Relaxed structures from a DFT study of Au on Zr's site in HfZrO4 (Cmmm)

They can include metastable forms and reference structures, such as a clean host or a free molecule. Learned potentials proposed many of the starting structures, and made any amorphous part.

A periodic cell (AuHf24O96Zr23, charge -2, atomic moments summing to 1 μB), relaxed in r2SCAN:
144
Lattice="-13.71 0 0 -6.855 -6.8707 9.7154 -6.855 6.8707 9.7154" pbc="T T T"
Hf -13.691 0 0.014
O -2.076 0 0
Au -10.282 -0.001 1.619
Zr -3.427 0 1.619
Hf -6.874 0 3.225
O -4.779 0 3.239
O -15.839 0 3.252
Hf -13.747 0.001 3.255
O -8.881 0 3.323
O -11.839 0.002 3.612
Zr -10.289 0 4.803
Zr -13.729 -3.429 4.862
Zr -6.857 -3.432 4.856
O -10.253 -2.126 4.865
O -3.433 -2.116 4.859
O -13.847 -1.346 4.897
O -6.837 -1.328 4.863
Zr -3.445 0 4.864
O -13.848 1.347 4.898
O -6.837 1.328 4.863
O -10.252 2.127 4.865
O -3.433 2.116 4.859
Zr -13.729 3.429 4.862
Zr -6.857 3.432 4.856
O -15.06 -3.472 6.497
Hf -17.139 -3.434 6.49
O -12.359 -3.398 6.458
Hf -10.28 -3.436 6.464
O -8.197 -3.433 6.478
O -5.513 -3.437 6.476
O -15.814 0 6.497
Hf -13.711 0 6.472
O -11.65 0 6.512
O -8.933 0 6.508
Hf -6.872 0 6.475
O -4.788 0 6.489
Hf -17.139 3.434 6.49
O -12.359 3.399 6.458
Hf -10.28 3.437 6.464
O -8.197 3.434 6.478
O -5.513 3.438 6.476
O -15.06 3.473 6.497
O -13.571 -5.524 8.056
O -6.873 -5.543 8.091
O -10.276 -4.755 8.095
O -17.167 -4.744 8.089
Zr -13.69 -3.442 8.092
Zr -6.853 -3.439 8.098
O -17.142 -2.11 8.096
O -10.281 -2.118 8.1
O -13.72 -1.323 8.102
O -6.854 -1.325 8.101
Zr -17.145 0 8.098
Zr -10.292 0 8.074
O -13.72 1.323 8.102
O -6.854 1.325 8.101
O -17.142 2.11 8.096
O -10.28 2.119 8.1
Zr -13.69 3.442 8.093
Zr -6.853 3.439 8.098
O -17.165 4.745 8.09
O -10.277 4.755 8.095
O -13.573 5.525 8.057
O -6.873 5.543 8.091
Hf -17.133 -3.464 9.725
O -19.223 -3.431 9.716
O -15.047 -3.446 9.7
O -12.356 -3.423 9.724
Hf -10.277 -3.437 9.715
O -8.198 -3.433 9.721
O -18.492 0 9.725
O -15.793 0 9.718
Hf -13.712 0 9.71
O -11.632 0 9.721
O -8.938 0 9.719
Hf -6.859 0 9.718
O -19.223 3.431 9.716
O -15.047 3.446 9.7
O -12.356 3.424 9.724
Hf -10.278 3.437 9.715
O -8.199 3.434 9.721
Hf -17.134 3.463 9.726
O -20.584 -5.546 11.347
O -13.69 -5.545 11.323
O -10.282 -4.756 11.335
O -17.137 -4.712 11.334
Zr -20.555 -3.44 11.339
Zr -13.72 -3.44 11.329
O -17.137 -2.109 11.335
O -10.282 -2.112 11.335
O -20.563 -1.324 11.336
O -13.711 -1.324 11.334
Zr -17.137 -0.001 11.335
Zr -10.282 0 11.335
O -20.563 1.324 11.336
O -13.711 1.324 11.334
O -17.137 2.108 11.335
O -10.282 2.112 11.335
Zr -20.555 3.441 11.34
Zr -13.72 3.44 11.33
O -17.137 4.712 11.334
O -10.282 4.756 11.335
O -20.584 5.546 11.347
O -13.691 5.546 11.322
Hf -17.141 -3.464 12.944
O -21.918 -3.423 12.945
O -12.366 -3.433 12.948
O -22.643 0 12.948
O -15.782 0 12.944
O -21.918 3.423 12.945
O -12.366 3.434 12.948
Hf -17.141 3.464 12.944
O -19.228 -3.446 12.97
O -15.051 -3.431 12.953
Hf -10.287 -3.437 12.955
Hf -20.562 0 12.959
O -18.481 0 12.951
Hf -13.705 0 12.952
O -11.626 0.001 12.95
O -19.228 3.446 12.97
O -15.051 3.432 12.953
Hf -10.287 3.437 12.955
O -17.133 -2.11 14.573
O -10.284 -2.118 14.57
O -20.554 -1.323 14.567
O -13.71 -1.325 14.568
Zr -23.983 0 14.595
Zr -17.129 0 14.572
O -20.554 1.323 14.567
O -13.71 1.325 14.568
O -17.133 2.11 14.573
O -10.284 2.119 14.569
O -22.624 0 16.158
Hf -20.563 0 16.198
O -18.46 -0.001 16.173
O -15.776 0 16.181
Hf -13.693 0 16.194
O -11.632 0 16.162
Zr -17.12 0 17.806
Zr -23.985 0 17.866
O -22.435 0.006 19.058
O -25.394 0 19.346
Hf -20.527 0 19.415
O -18.435 0.001 19.418

A periodic cell (AuHf24O96Zr23, atomic moments summing to 0.9 μB), relaxed in r2SCAN:
144
Lattice="-13.71 0 0 -6.855 -6.8707 9.7154 -6.855 6.8707 9.7154" pbc="T T T"
Hf -13.702 0 0.024
O -2.06 -0.001 0.005
O -11.59 -0.001 0.058
Au -10.282 0 1.619
Zr -3.427 0 1.619
Hf -13.742 0 3.246
O -8.975 0 3.181
Hf -6.863 0 3.216
O -4.795 0 3.233
O -15.827 0 3.25
O -11.717 0.002 3.367
O -6.898 -1.319 4.843
Zr -10.308 0 4.848
O -6.899 1.319 4.843
Zr -13.718 -3.433 4.859
O -10.27 -2.112 4.867
O -3.437 -2.112 4.856
O -13.761 -1.326 4.875
Zr -3.453 0 4.864
O -13.762 1.326 4.876
O -10.269 2.112 4.867
O -3.436 2.112 4.856
Zr -13.718 3.433 4.859
Hf -17.139 -3.433 6.472
O -15.058 -3.446 6.484
O -12.361 -3.426 6.47
Hf -10.28 -3.438 6.482
O -8.199 -3.446 6.483
O -5.511 -3.424 6.471
O -15.815 0 6.485
Hf -13.728 0 6.485
O -11.643 0 6.474
O -8.951 0 6.485
Hf -6.88 0 6.47
O -4.795 0 6.483
Hf -17.139 3.432 6.472
O -15.058 3.446 6.484
O -12.361 3.425 6.47
Hf -10.28 3.438 6.481
O -8.199 3.447 6.484
O -5.511 3.423 6.471
O -6.811 -5.552 8.111
O -13.658 -5.545 8.079
O -17.15 -4.759 8.087
O -10.273 -4.759 8.098
Zr -13.701 -3.438 8.096
Zr -6.848 -3.435 8.099
O -17.141 -2.12 8.106
O -10.286 -2.114 8.097
O -13.718 -1.324 8.102
O -6.859 -1.322 8.094
Zr -17.15 0 8.101
Zr -10.292 0 8.094
O -13.718 1.324 8.102
O -6.859 1.321 8.094
O -17.141 2.12 8.106
O -10.286 2.114 8.096
Zr -13.701 3.438 8.096
Zr -6.847 3.434 8.099
O -17.15 4.758 8.087
O -10.273 4.759 8.098
O -13.658 5.544 8.079
O -6.811 5.552 8.111
Hf -17.136 -3.457 9.704
O -19.217 -3.433 9.718
O -15.055 -3.445 9.709
O -12.361 -3.432 9.719
Hf -10.279 -3.434 9.717
O -8.197 -3.435 9.715
O -18.487 0 9.726
O -15.8 0 9.718
Hf -13.713 0 9.717
O -11.633 0 9.718
O -8.941 0 9.714
Hf -6.863 0 9.714
O -19.217 3.433 9.718
O -15.055 3.445 9.709
O -12.361 3.432 9.719
Hf -10.279 3.434 9.717
O -8.197 3.435 9.715
Hf -17.136 3.457 9.704
O -20.579 -5.548 11.342
O -13.696 -5.548 11.328
O -17.137 -4.814 11.335
O -10.282 -4.758 11.335
Zr -20.56 -3.435 11.335
Zr -13.714 -3.436 11.335
O -17.137 -2.148 11.334
O -10.282 -2.112 11.335
O -20.564 -1.323 11.334
O -13.71 -1.323 11.335
Zr -17.137 0 11.335
Zr -10.282 0 11.335
O -20.564 1.323 11.334
O -13.71 1.323 11.335
O -17.137 2.149 11.335
O -10.282 2.112 11.335
Zr -20.56 3.435 11.335
Zr -13.715 3.436 11.335
O -17.137 4.813 11.336
O -10.283 4.758 11.335
O -20.578 5.547 11.342
O -13.695 5.548 11.328
O -15.787 0 12.944
Hf -17.138 -3.457 12.966
O -21.913 -3.432 12.951
O -19.219 -3.445 12.96
O -15.057 -3.433 12.952
O -12.367 -3.435 12.955
Hf -10.286 -3.434 12.952
O -22.642 0 12.952
Hf -20.561 0 12.953
O -18.475 0 12.951
Hf -13.702 0 12.955
O -11.623 0 12.956
O -21.913 3.432 12.951
O -19.219 3.444 12.961
O -15.057 3.433 12.952
O -12.367 3.435 12.955
Hf -10.285 3.434 12.953
Hf -17.138 3.456 12.966
Zr -13.717 -3.434 14.571
O -23.989 -2.114 14.573
O -17.133 -2.12 14.563
O -20.556 -1.324 14.568
O -13.704 -1.322 14.576
Zr -23.982 0 14.576
Zr -17.124 0 14.569
O -20.557 1.324 14.568
O -13.705 1.322 14.576
O -23.989 2.113 14.573
O -17.133 2.12 14.564
Zr -13.716 3.434 14.571
O -22.632 0 16.196
Hf -20.546 0 16.186
O -18.459 0 16.184
O -15.769 0 16.187
Hf -13.685 0 16.2
O -11.613 0 16.185
Zr -23.967 -0.001 17.822
Zr -17.113 0 17.806
O -22.557 -0.001 19.303
Hf -20.532 0 19.424
O -18.448 0 19.419

A periodic cell (AuHf12O48Zr11, charge -3), relaxed in r2SCAN:
72
Lattice="6.855 -6.8707 0 -6.855 -6.8707 0 0 0 -9.7154" pbc="T T T"
Hf -3.432 -10.274 -9.709
Hf -3.433 -3.47 -9.709
O -0.04 -12.414 -8.105
Zr -0.004 -10.308 -8.106
O -3.435 -9.073 -8.108
O 3.424 -8.966 -8.107
O 0.033 -8.201 -8.107
Au -3.449 -6.872 -8.116
Zr 3.422 -6.871 -8.105
O 0.032 -5.544 -8.107
O 3.424 -4.777 -8.107
O -3.435 -4.671 -8.108
Zr -0.003 -3.438 -8.106
O -0.039 -1.33 -8.105
Hf -3.432 -10.272 -6.505
O -1.343 -10.29 -6.488
O 1.334 -10.324 -6.487
Hf 0.013 -6.873 -6.479
O 2.107 -6.872 -6.484
O 4.741 -6.872 -6.484
Hf 6.832 -6.873 -6.471
Hf -3.432 -3.471 -6.505
O -1.343 -3.454 -6.487
O 1.334 -3.421 -6.487
O -4.973 -6.872 -6.162
O -1.89 -6.872 -6.162
Zr -0.005 -10.307 -4.863
O -3.433 -9.01 -4.862
O 3.422 -8.982 -4.862
Zr -3.432 -6.872 -4.918
Zr 3.423 -6.872 -4.859
O 3.423 -4.762 -4.862
O -3.432 -4.734 -4.862
Zr -0.004 -3.437 -4.863
O -0.128 -12.395 -4.839
O 0.122 -8.22 -4.839
O 0.122 -5.524 -4.839
O -0.128 -1.349 -4.839
Hf 3.422 -10.304 -3.251
O -1.352 -10.249 -3.25
O -4.805 -6.872 -3.25
Hf -0.028 -6.872 -3.25
O 4.755 -6.873 -3.251
Hf 3.422 -3.439 -3.251
O 1.342 -10.366 -3.249
Hf -6.833 -6.872 -3.245
O -2.057 -6.871 -3.249
O 2.093 -6.871 -3.249
O -1.352 -3.493 -3.25
O 1.342 -3.38 -3.249
O -0.134 -12.395 -1.66
O 0.123 -8.22 -1.66
O 0.121 -5.524 -1.659
O -0.132 -1.35 -1.659
Zr -0.007 -10.308 -1.635
O -3.432 -9.011 -1.637
O 3.423 -8.982 -1.637
Zr -3.429 -6.872 -1.58
Zr 3.426 -6.872 -1.642
O 3.424 -4.762 -1.638
O -3.429 -4.733 -1.637
Zr -0.006 -3.436 -1.635
O -4.981 -6.868 -0.349
O -1.885 -6.875 -0.338
O -1.344 -10.29 -0.01
O 1.333 -10.324 -0.012
Hf 0.018 -6.873 -0.021
O 2.109 -6.872 -0.016
O 4.738 -6.872 -0.015
Hf 6.828 -6.872 -0.013
O -1.344 -3.453 -0.01
O 1.334 -3.421 -0.012

A periodic cell (AuHf12O48Zr11, charge -3), relaxed in r2SCAN:
72
Lattice="6.855 -6.8707 0 -6.855 -6.8707 0 0 0 -9.7154" pbc="T T T"
Hf -0.018 -13.718 -9.71
Hf -3.438 -10.255 -9.686
O -1.347 -10.273 -9.711
O 1.329 -10.301 -9.699
O 2.102 -6.852 -9.705
O 4.737 -6.847 -9.714
Hf -3.437 -3.452 -9.687
O -1.349 -3.43 -9.712
O 1.33 -3.395 -9.701
O -0.045 -12.39 -8.082
Zr -0.02 -10.281 -8.086
O -3.412 -9.061 -8.085
O 3.415 -8.944 -8.088
O 0.017 -8.176 -8.083
Au -3.29 -6.855 -8.08
Zr 3.434 -6.851 -8.087
O 0.024 -5.518 -8.087
O 3.415 -4.76 -8.085
O -3.414 -4.644 -8.084
Zr -0.018 -3.407 -8.086
O -0.06 -1.308 -8.087
Hf -0.022 -13.717 -6.457
Hf -3.44 -10.254 -6.482
O -1.348 -10.275 -6.461
O 1.329 -10.298 -6.472
O 2.103 -6.852 -6.466
O 4.736 -6.855 -6.458
Hf 0.018 -6.841 -6.459
Hf -3.438 -3.448 -6.482
O -1.348 -3.43 -6.46
O 1.328 -3.395 -6.47
O -4.971 -6.892 -6.172
O -1.886 -6.823 -6.112
Zr -3.454 -6.852 -4.899
O -0.115 -12.374 -4.823
Zr -0.006 -10.28 -4.843
O -3.43 -8.989 -4.84
O 3.423 -8.961 -4.838
O 0.114 -8.195 -4.82
Zr 3.411 -6.851 -4.837
O 0.128 -5.5 -4.814
O -3.455 -4.715 -4.842
O 3.417 -4.743 -4.839
Zr -0.005 -3.411 -4.843
O -0.135 -1.325 -4.813
Hf 0.005 -13.719 -3.228
Hf -3.431 -10.291 -3.228
O 1.34 -10.335 -3.228
Hf 3.421 -10.286 -3.227
O -1.352 -10.234 -3.227
O -4.816 -6.852 -3.229
O -2.069 -6.852 -3.227
O 2.084 -6.856 -3.228
Hf -0.046 -6.847 -3.229
O 4.747 -6.843 -3.228
O -1.354 -3.477 -3.227
O 1.342 -3.354 -3.228
O -0.121 -12.374 -1.635
Zr -0.003 -10.285 -1.613
O -3.438 -8.991 -1.616
O 3.421 -8.961 -1.618
O 0.119 -8.197 -1.637
Zr -3.452 -6.853 -1.557
Zr 3.413 -6.853 -1.618
O 0.124 -5.501 -1.637
O -3.447 -4.715 -1.616
O 3.416 -4.742 -1.617
Zr -0.004 -3.412 -1.613
O -0.129 -1.324 -1.637
O -4.969 -6.86 -0.283
O -1.889 -6.843 -0.342
Hf 0.016 -6.846 -0.002

A periodic cell (AuHf12O48Zr11, charge -3), relaxed in r2SCAN:
72
Lattice="6.855 -6.8707 0 -6.855 -6.8707 0 0 0 -9.7154" pbc="T T T"
Hf -3.394 -10.272 -9.686
O 1.365 -10.347 -9.702
Hf 6.814 -6.871 -9.704
Hf -3.395 -3.468 -9.685
O 1.365 -3.395 -9.702
O -0.16 -12.387 -8.094
Zr -0.005 -10.298 -8.096
O -3.335 -9.108 -8.093
O 3.448 -8.949 -8.095
O 0.053 -8.202 -8.097
Au -4.388 -6.87 -8.135
Zr 3.393 -6.872 -8.096
O 0.055 -5.542 -8.094
O 3.448 -4.792 -8.096
O -3.336 -4.633 -8.094
Zr -0.005 -3.446 -8.095
O -0.157 -1.355 -8.094
Hf -3.391 -10.273 -6.502
O 1.366 -10.344 -6.494
Hf -0.009 -6.874 -6.475
O 2.11 -6.873 -6.463
O 4.759 -6.872 -6.468
Hf 6.822 -6.872 -6.48
Hf -3.391 -3.475 -6.498
O 1.368 -3.397 -6.492
O -1.306 -10.292 -6.449
O -1.305 -3.45 -6.447
O -1.937 -6.873 -6.29
O -4.918 -6.874 -6.131
Zr 0.047 -10.317 -4.855
Zr -3.328 -6.873 -4.894
Zr 3.458 -6.872 -4.852
O -3.389 -4.735 -4.855
Zr 0.049 -3.43 -4.854
O -0.074 -12.409 -4.845
O -3.387 -9.007 -4.848
O 3.444 -8.977 -4.841
O 0.11 -8.215 -4.838
O 0.111 -5.529 -4.839
O 3.443 -4.768 -4.844
O -0.075 -1.335 -4.843
O 1.383 -10.359 -3.234
Hf -3.385 -10.315 -3.238
O -1.306 -10.276 -3.242
Hf -6.776 -6.869 -3.233
O -4.758 -6.869 -3.248
O -1.998 -6.87 -3.242
Hf 0.052 -6.871 -3.239
O 2.116 -6.871 -3.236
O 4.793 -6.87 -3.244
O -1.307 -3.472 -3.243
Hf -3.386 -3.43 -3.236
O 1.383 -3.387 -3.233
O -0.095 -12.404 -1.635
Zr 0.037 -10.316 -1.62
O -3.377 -9.006 -1.627
O 3.446 -8.977 -1.635
O 0.101 -8.214 -1.64
Zr -3.311 -6.871 -1.585
Zr 3.464 -6.87 -1.628
O 0.103 -5.53 -1.638
O 3.446 -4.767 -1.631
O -3.379 -4.737 -1.625
Zr 0.038 -3.428 -1.62
O -0.097 -1.339 -1.639
O -4.947 -6.88 -0.425
O -1.94 -6.871 -0.174
O -1.309 -10.293 -0.023
Hf -0.008 -6.873 0
O 2.11 -6.873 -0.017
O 4.755 -6.873 -0.007
O -1.308 -3.45 -0.022

A periodic cell (AuHf12O48Zr11, charge +1), relaxed in HSE06:
72
Lattice="6.855 -6.8707 0 -6.855 -6.8707 0 0 0 -9.7154" pbc="T T T"
Hf 0.018 -6.87 -9.702
O 2.097 -6.871 -9.711
O 4.763 -6.87 -9.714
Hf 6.839 -6.871 -9.702
O -4.716 -6.875 -9.631
O -2.136 -6.866 -9.633
O -0.006 -12.412 -8.099
Zr 0.001 -10.306 -8.097
O 3.431 -9.016 -8.099
O -3.422 -8.872 -8.098
O 0.01 -8.199 -8.099
Au -3.426 -6.87 -8.097
Zr 3.431 -6.87 -8.097
O 0.015 -5.541 -8.098
O -3.429 -4.869 -8.098
O 3.429 -4.725 -8.099
Zr 0.002 -3.435 -8.097
O -0.012 -1.329 -8.098
O -4.715 -6.874 -6.563
O -2.134 -6.867 -6.566
Hf -3.426 -10.294 -6.464
O -1.335 -10.304 -6.479
O 1.339 -10.306 -6.478
Hf 0.021 -6.87 -6.494
O 2.097 -6.872 -6.483
O 4.763 -6.869 -6.484
Hf 6.841 -6.871 -6.495
Hf -3.426 -3.447 -6.464
O -1.335 -3.44 -6.479
O 1.339 -3.431 -6.479
O 0.038 -12.42 -4.871
Zr 0 -10.306 -4.862
O -3.423 -8.964 -4.854
O 3.431 -8.984 -4.872
O -0.038 -8.191 -4.87
Zr -3.42 -6.871 -4.851
Zr 3.433 -6.87 -4.858
O -0.036 -5.55 -4.869
O -3.426 -4.777 -4.854
O 3.43 -4.757 -4.872
Zr 0 -3.434 -4.862
O 0.036 -1.32 -4.87
O -1.333 -10.326 -3.239
O 1.337 -10.285 -3.242
Hf -6.851 -6.87 -3.241
O -4.743 -6.871 -3.243
O -2.107 -6.87 -3.237
Hf 0 -6.871 -3.239
O 2.094 -6.872 -3.242
O 4.766 -6.869 -3.238
O 1.337 -3.453 -3.242
Hf -3.425 -3.433 -3.241
O -1.333 -3.417 -3.239
Hf 3.43 -3.437 -3.241
O 0.043 -12.421 -1.61
Zr 0.004 -10.305 -1.619
O -3.425 -8.964 -1.626
O 3.429 -8.983 -1.608
O -0.032 -8.192 -1.61
Zr -3.429 -6.871 -1.627
Zr 3.426 -6.87 -1.623
O -0.03 -5.549 -1.61
O -3.43 -4.777 -1.626
O 3.427 -4.757 -1.608
Zr 0.004 -3.435 -1.619
O 0.041 -1.32 -1.61
Hf -3.425 -10.294 -0.017
O -1.334 -10.305 -0.003
O 1.339 -10.307 -0.001
Hf -3.425 -3.447 -0.018
O -1.334 -3.439 -0.003
O 1.339 -3.43 0

A periodic cell (AuHf12O48Zr11, net moment 1 μB), relaxed in HSE06:
72
Lattice="6.855 -6.8707 0 -6.855 -6.8707 0 0 0 -9.7154" pbc="T T T"
O 1.345 -10.308 -9.713
Hf -6.844 -6.866 -9.696
O 4.78 -6.865 -9.714
O 1.345 -3.423 -9.713
O -4.711 -6.866 -9.646
O -0.008 -12.407 -8.09
Zr 0.008 -10.301 -8.099
O 3.434 -9.005 -8.103
O -3.42 -8.897 -8.102
O 0.021 -8.196 -8.113
Au -3.423 -6.864 -8.1
Zr 3.435 -6.867 -8.103
O 0.021 -5.534 -8.113
O -3.419 -4.833 -8.103
O 3.435 -4.724 -8.102
Zr 0.006 -3.429 -8.099
O -0.006 -1.323 -8.09
O -2.129 -6.866 -6.558
Hf -3.426 -10.277 -6.473
O -1.333 -10.293 -6.49
O 1.338 -10.311 -6.475
Hf 0.004 -6.865 -6.507
O 2.09 -6.865 -6.488
O 4.744 -6.865 -6.486
Hf 6.842 -6.865 -6.469
Hf -3.426 -3.456 -6.476
O -1.333 -3.436 -6.489
O 1.338 -3.421 -6.476
O -4.831 -6.862 -6.352
Zr -0.01 -10.304 -4.864
O -3.396 -8.969 -4.853
O 3.433 -8.979 -4.876
O -0.027 -8.188 -4.882
Zr -3.435 -6.866 -4.867
Zr 3.434 -6.866 -4.861
O -0.027 -5.543 -4.882
O -3.395 -4.759 -4.853
O 3.434 -4.754 -4.876
Zr -0.009 -3.426 -4.864
O -0.036 -12.399 -4.846
O -0.036 -1.331 -4.847
O 1.342 -10.298 -3.26
O -4.756 -6.865 -3.255
O 2.104 -6.865 -3.251
O 1.342 -3.433 -3.259
Hf -3.421 -10.306 -3.244
O -1.328 -10.302 -3.229
Hf 3.435 -10.296 -3.241
Hf -6.842 -6.865 -3.238
O -2.084 -6.865 -3.233
Hf 0.002 -6.866 -3.249
O 4.765 -6.866 -3.235
O -1.328 -3.428 -3.23
O 0.042 -12.413 -1.607
Zr 0.024 -10.298 -1.626
O -3.445 -8.97 -1.634
O 3.435 -8.977 -1.611
O 0.049 -8.201 -1.64
Zr -3.407 -6.866 -1.621
Zr 3.436 -6.866 -1.625
O 0.049 -5.529 -1.641
O -3.445 -4.762 -1.633
O 3.435 -4.753 -1.612
Zr 0.023 -3.432 -1.625
O 0.042 -1.317 -1.607
O -2.011 -6.865 -0.133
Hf -3.415 -10.276 -0.013
O -1.322 -10.291 -0.012
Hf 0.027 -6.865 -0.014
O 2.124 -6.864 -0.003
Hf -3.415 -3.455 -0.013
O -1.322 -3.439 -0.012

A periodic cell (AuHf12O48Zr11, charge -1), relaxed in HSE06:
72
Lattice="6.855 -6.8707 0 -6.855 -6.8707 0 0 0 -9.7154" pbc="T T T"
O 1.352 -10.315 -9.699
Hf -6.813 -6.865 -9.686
O 2.154 -6.862 -9.714
O 4.795 -6.866 -9.703
O 1.352 -3.418 -9.7
O -4.704 -6.866 -9.65
O -0.007 -12.404 -8.076
Zr 0.009 -10.301 -8.095
O 3.436 -9.006 -8.097
O -3.419 -8.906 -8.096
O 0.025 -8.196 -8.118
Au -3.421 -6.867 -8.095
Zr 3.436 -6.867 -8.095
O 0.028 -5.533 -8.113
O -3.419 -4.827 -8.094
O 3.436 -4.727 -8.094
Zr 0.011 -3.43 -8.095
O -0.006 -1.326 -8.076
Hf -3.43 -10.264 -6.474
O -1.335 -10.286 -6.494
O 1.333 -10.32 -6.464
O -2.134 -6.867 -6.543
Hf -0.023 -6.866 -6.504
O 2.077 -6.867 -6.487
O 4.72 -6.866 -6.477
Hf -3.43 -3.467 -6.475
O -1.334 -3.443 -6.492
O 1.332 -3.41 -6.463
Hf 6.826 -6.866 -6.448
O -4.968 -6.861 -6.094
Zr -0.025 -10.311 -4.857
O 3.432 -8.979 -4.872
O -0.016 -8.192 -4.882
Zr -3.459 -6.864 -4.872
Zr 3.427 -6.865 -4.854
O -0.017 -5.539 -4.883
O 3.433 -4.75 -4.871
Zr -0.024 -3.42 -4.854
O -0.133 -12.381 -4.811
O -3.377 -8.982 -4.847
O -3.376 -4.748 -4.846
O -0.131 -1.349 -4.812
O 1.343 -10.321 -3.268
O 2.114 -6.868 -3.252
O 1.346 -3.405 -3.268
Hf -3.418 -10.304 -3.238
O -1.325 -10.278 -3.208
Hf 3.436 -10.295 -3.238
Hf -6.827 -6.866 -3.231
O -4.768 -6.864 -3.228
O -2.068 -6.867 -3.244
Hf -0.008 -6.865 -3.248
O 4.759 -6.866 -3.224
O -1.327 -3.452 -3.208
O 0.144 -8.219 -1.662
O 0.153 -5.51 -1.667
O 0.033 -12.41 -1.594
Zr 0.04 -10.293 -1.619
O -3.455 -8.981 -1.626
O 3.439 -8.98 -1.603
Zr -3.377 -6.866 -1.605
Zr 3.45 -6.866 -1.621
O 3.439 -4.751 -1.605
O -3.463 -4.748 -1.631
Zr 0.041 -3.439 -1.622
O 0.033 -1.32 -1.594
O -1.871 -6.844 -0.374
Hf -3.408 -10.267 0
O -1.315 -10.282 -0.01
Hf 0.047 -6.864 -0.03
Hf -3.407 -3.472 -0.001
O -1.314 -3.452 -0.012

A periodic cell (AuHf12O48Zr11, charge -2, net moment 1 μB), relaxed in HSE06:
72
Lattice="6.855 -6.8707 0 -6.855 -6.8707 0 0 0 -9.7154" pbc="T T T"
Hf -3.411 -10.275 -9.703
O 1.344 -10.307 -9.706
Hf -6.817 -6.866 -9.712
O 4.778 -6.865 -9.712
Hf -3.411 -3.459 -9.704
O 1.344 -3.423 -9.706
O -0.011 -12.403 -8.086
Zr 0.009 -10.301 -8.095
O -3.419 -9.025 -8.096
O 3.436 -8.966 -8.096
O 0.029 -8.198 -8.106
Au -3.419 -6.867 -8.095
Zr 3.436 -6.866 -8.095
O 0.031 -5.532 -8.104
O 3.436 -4.765 -8.095
O -3.419 -4.707 -8.095
Zr 0.01 -3.43 -8.095
O -0.011 -1.327 -8.086
Hf -3.426 -10.274 -6.487
O -1.326 -10.294 -6.485
O 1.332 -10.311 -6.466
Hf -0.021 -6.865 -6.479
O 2.095 -6.866 -6.479
O 4.732 -6.865 -6.474
Hf 6.838 -6.865 -6.461
Hf -3.426 -3.457 -6.487
O -1.326 -3.437 -6.486
O 1.332 -3.419 -6.466
O -2.037 -6.865 -6.392
O -4.962 -6.863 -6.106
Zr -0.014 -10.307 -4.854
O -3.391 -8.992 -4.852
O 3.436 -8.97 -4.856
O 0.036 -8.202 -4.856
Zr -3.429 -6.865 -4.887
Zr 3.426 -6.865 -4.853
O 0.036 -5.528 -4.856
O 3.436 -4.761 -4.855
O -3.391 -4.738 -4.851
Zr -0.013 -3.423 -4.854
O -0.127 -12.38 -4.821
O -0.126 -1.35 -4.821
O 1.344 -10.335 -3.258
O 1.344 -3.393 -3.258
Hf -3.419 -10.304 -3.238
O -1.326 -10.265 -3.217
Hf -6.823 -6.865 -3.241
O -4.773 -6.865 -3.229
O -2.063 -6.865 -3.246
Hf -0.013 -6.865 -3.236
O 2.112 -6.867 -3.247
O 4.761 -6.865 -3.229
O -1.326 -3.466 -3.217
Hf -3.419 -3.425 -3.238
O 0.141 -8.22 -1.654
O 0.146 -5.509 -1.656
O -0.018 -12.399 -1.619
Zr 0.031 -10.294 -1.622
O -3.443 -8.992 -1.623
O 3.437 -8.97 -1.619
Zr -3.407 -6.866 -1.588
Zr 3.448 -6.865 -1.622
O 3.436 -4.76 -1.621
O -3.447 -4.738 -1.625
Zr 0.031 -3.436 -1.622
O -0.018 -1.331 -1.619
O -1.875 -6.856 -0.369
O -4.8 -6.866 -0.084
O -1.314 -10.29 -0.009
Hf 0.035 -6.865 -0.016
O 2.141 -6.864 -0.002
O -1.313 -3.441 -0.009

A periodic cell (AuHf12O48Zr11, charge -3), relaxed in HSE06:
72
Lattice="6.855 -6.8707 0 -6.855 -6.8707 0 0 0 -9.7154" pbc="T T T"
O 1.339 -10.315 -9.705
O 2.107 -6.863 -9.714
Hf -3.415 -3.537 -9.669
O 1.349 -3.435 -9.699
O -3.224 -9.149 -8.246
O -0.057 -12.395 -8.113
Zr -0.01 -10.297 -8.107
O 3.449 -8.979 -8.083
O 0.013 -8.203 -8.101
Zr 3.416 -6.911 -8.101
O 0.022 -5.532 -8.092
O 3.433 -4.812 -8.076
O -3.392 -4.686 -8.088
Zr -0.031 -3.438 -8.102
O -0.105 -1.331 -8.096
Au -4.135 -7.526 -7.541
Hf -3.419 -10.257 -6.513
O -1.323 -10.278 -6.474
O 1.321 -10.312 -6.48
Hf -0.008 -6.869 -6.474
O 2.117 -6.888 -6.474
O 4.751 -6.854 -6.466
Hf 6.813 -6.831 -6.476
Hf -3.435 -3.538 -6.497
O -1.313 -3.445 -6.459
O 1.344 -3.42 -6.51
O -1.913 -6.807 -6.154
O -4.958 -6.33 -6.151
Zr 0.007 -10.304 -4.856
O 3.426 -8.971 -4.854
Zr 3.419 -6.883 -4.853
Zr -3.399 -6.846 -4.855
O 3.441 -4.757 -4.889
Zr 0.022 -3.442 -4.861
O 0.026 -1.329 -4.892
O -0.187 -12.383 -4.802
O -3.422 -8.986 -4.838
O 0.09 -8.22 -4.831
O 0.132 -5.51 -4.827
O -3.324 -4.722 -4.789
O 1.356 -10.352 -3.257
Hf -3.404 -10.306 -3.266
O -1.316 -10.249 -3.228
Hf -6.82 -6.873 -3.246
O -4.79 -6.877 -3.223
O -2.064 -6.873 -3.22
Hf -0.026 -6.872 -3.241
O 2.101 -6.882 -3.241
O 4.756 -6.93 -3.24
Hf -3.398 -3.412 -3.227
O -1.296 -3.424 -3.238
O 1.356 -3.397 -3.244
O -0.055 -12.4 -1.653
O 3.437 -4.816 -1.697
Zr 0.042 -10.303 -1.631
O -3.428 -9.043 -1.618
O 3.427 -8.986 -1.599
O 0.095 -8.216 -1.634
Zr 3.42 -6.93 -1.624
O 0.087 -5.517 -1.645
O -3.427 -4.759 -1.631
Zr 0.039 -3.428 -1.623
O -0.071 -1.345 -1.631
Zr -3.433 -6.901 -1.508
O -4.894 -6.887 -0.17
O -1.968 -6.862 -0.212
Hf 0.001 -13.728 -0.018
O -1.3 -10.369 -0.044
Hf -0.041 -6.858 -0.006
O 4.738 -6.854 -0.014
Hf 3.452 -3.559 -0.048
O -1.311 -3.455 -0.024
